Orthorhombic Hf2GeO6 from first principles

This crystal was modelled from Hf2TiO6 (Immm; itself made from HfO2 by substitution) by replacing Ti by Ge.

The geometry is from PBE (VASP, 520 eV cutoff) under symmetry constraints. Values from the machine-learned potential SevenNet-l3i5 follow a separate relaxation.

Computing times, on virtual CPUs of a shared server
Method | k-points | One run
PBE (VASP) | 7×7×7 | 3.9 min on 1 CPU
TPSS (VASP) | 7×7×7 | 7.2 min on 2 CPUs
SevenNet-l3i5 | n/a | under 1 s on 1 CPU
One run is the wall time to compute the 9-atom cell from scratch, at fixed geometry with those k-points, plus any analysis of its bands, orbitals and charges, which differs between methods.

A machine-learned potential finds that this structure, once disturbed, distorts and gains at least 295 meV per atom. In PBE, the conduction edge lies off the points of symmetry and was only roughly located, which at times puts the electron mass 10% or more off.

The crystal is orthorhombic (Immm). Its primitive cell in POSCAR format:
Hf2GeO6
1.0
-1.7602 2.5059 5.3346
1.7602 -2.5059 5.3346
1.7602 2.5059 -5.3346
O Ge Hf
6 1 2
Direct
0.4183 0.6626 0.7557
0.5817 0.3374 0.2443
0.0931 0.3374 0.7557
0.2596 0 0.2596
0.7404 0 0.7404
0.9069 0.6626 0.2443
0.5 0.5 0
0.1657 0.1657 0
0.8343 0.8343 0

Hf has 8 O at 2.18 to 2.20 Å; Ge has 8 O at 2.12 to 2.13 Å.

Property | PBE | SevenNet-l3i5
Band gap (eV) | 0.80 | n/a
Formation energy (eV/atom) | −2.590 | −2.620
Volume per atom (Å³) | 10.46 | 10.45
Harmonic-mean electron mass (m_e) | 0.526 | n/a

In PBE the gap is indirect; the valence edge is mainly O p; the conduction edge is mainly Ge s, Hf d and O p.

At 0 K, SevenNet-l3i5 finds it unstable, with imaginary vibration at the zone centre (down to 240i cm⁻¹).